Mg3HfZr2Ir3In3 (Imm2)

Mg3HfZr2Ir3In3 was built from MgZrIrIn (F-43m) by replacing 33.3% of the Zr by Hf in an ordered pattern.

How was it computed?
Our DFT code relaxed the cell in HSE06, with our DFT code's soft PAW datasets, plane waves to 420 eV, Gaussian smearing of 0.02 eV, and energies, forces and stresses corrected to twice the k-points along each axis by r2SCAN's change. A copy was also relaxed with r2SCAN (our DFT code) and the machine-learned potential MACE-MPA-0+D3(BJ).

Computing times, on virtual CPUs of a shared AMD EPYC server
Method | k-points | One run
HSE06 (our DFT code) | 4×4×4 | 2.3 min on 2 CPUs
r2SCAN (our DFT code) | 5×5×5 | 1.7 min on 1 CPU
rSCAN (GPAW) | 5×5×5 | not given
HLE17 (VASP) | 5×5×5 | not given
B3PW91 (VASP) | 3×3×3 | not given
MACE-MPA-0+D3(BJ) | n/a | under 1 s on 1 CPU
One run is the wall time to compute the 12-atom cell from scratch, at fixed geometry with those k-points, plus any analysis of its bands, orbitals and charges, which differs between methods. Semilocal runs correct the energies, forces and stresses of HSE06 (our DFT code) for a coarse k-mesh, and a single run's time leaves them out.

Spin-orbit coupling is left out of the properties listed below, though the crystal holds Ir. The HSE06 k-mesh is coarse, which can put its gap about 0.05 eV off.

What does the calculation predict?
Band gap (eV): HSE06 gives 1.14, r2SCAN gives 0.89
Formation energy (eV/atom): HSE06 gives −0.607, r2SCAN gives −0.562, MACE-MPA-0+D3(BJ) gives −0.468
Volume per atom (Å³): HSE06 gives 17.74, r2SCAN gives 17.86, MACE-MPA-0+D3(BJ) gives 17.54
Bulk modulus (GPa): MACE-MPA-0+D3(BJ) gives 163

In HSE06 the gap is indirect. The hybrid B3PW91 in the program VASP disagrees on the band gap, giving 1.60 eV. HLE17 in the program VASP disagrees on the band gap, giving 0.44 eV.

What is known of its stability?
At 0 K, HSE06 finds no imaginary vibration at the zone centre.

Where are the atoms?
data_Mg3HfZr2Ir3In3
_symmetry_space_group_name_H-M 'Imm2'
_symmetry_Int_Tables_number 44
_cell_length_a 4.647
_cell_length_b 13.94
_cell_length_c 6.572
_cell_angle_alpha 90
_cell_angle_beta 90
_cell_angle_gamma 90
loop_
_atom_site_label
_atom_site_fract_x
_atom_site_fract_y
_atom_site_fract_z
Mg1 0 0 0.9992
Mg2 0 0.3334 0.0004
Hf1 0 0.5 0.2502
Zr1 0 0.1665 0.2499
In1 0 0.1671 0.7497
In2 0.5 0 0.2507
Ir1 0 0.3343 0.4986
Ir2 0 0 0.5027